Relaxed structures from a DFT study of Ge (Fd-3m) with N on 3.12% of the Ge sites (1.4×10²¹ cm⁻³); periodic array of neutral dopants, at the undoped r2SCAN lattice

They can include metastable forms, forms that only their symmetry keeps from distorting, and reference structures, such as a clean host or a free molecule. Many lattices were held, and may come from another functional.

A doped cell (Ge31N), relaxed in r2SCAN on the undoped crystal's lattice:
{"group": "I-43m", "cell": {"a": 11.353}, "sites": [["Ge", "6b", 0, 0, 0.5], ["Ge", "8c", 0.1091, 0.1091, 0.8909], ["Ge", "24g", 0.002, 0.2448, 0.2448], ["Ge", "24g", 0.1245, 0.3721, 0.6279], ["N", "2a", 0, 0, 0]]}
